Relaxed structures: TaMo3S6Se2

In TaMo3S6Se2, every Ta atom was replaced by V, Nb or W. Each began in the structure of TaMo3S6Se2, and the atoms and the lattice relaxed within its symmetry.

VMo3S6Se2 (Pm), held on the lattice of TaMo3S6Se2, relaxed in PBE+D3(BJ):
{"group": "Pm", "cell": {"a": 5.58, "b": 3.222, "c": 12.152, "beta": 90.09}, "sites": [["Mo", "1a", 0.3337, 0, 0.2517], ["Mo", "1b", 0.1683, 0.5, 0.7535], ["Mo", "1b", 0.8397, 0.5, 0.2521], ["S", "1a", 0.3356, 0, 0.8786], ["S", "1a", 0.3359, 0, 0.6288], ["S", "1a", 0.6696, 0, 0.3766], ["S", "1b", 0.1693, 0.5, 0.125], ["S", "1b", 0.1712, 0.5, 0.3795], ["S", "1b", 0.8238, 0.5, 0.8714], ["Se", "1a", 0.6702, 0, 0.1114], ["Se", "1b", 0.8238, 0.5, 0.6179], ["V", "1a", 0.659, 0, 0.7537]]}
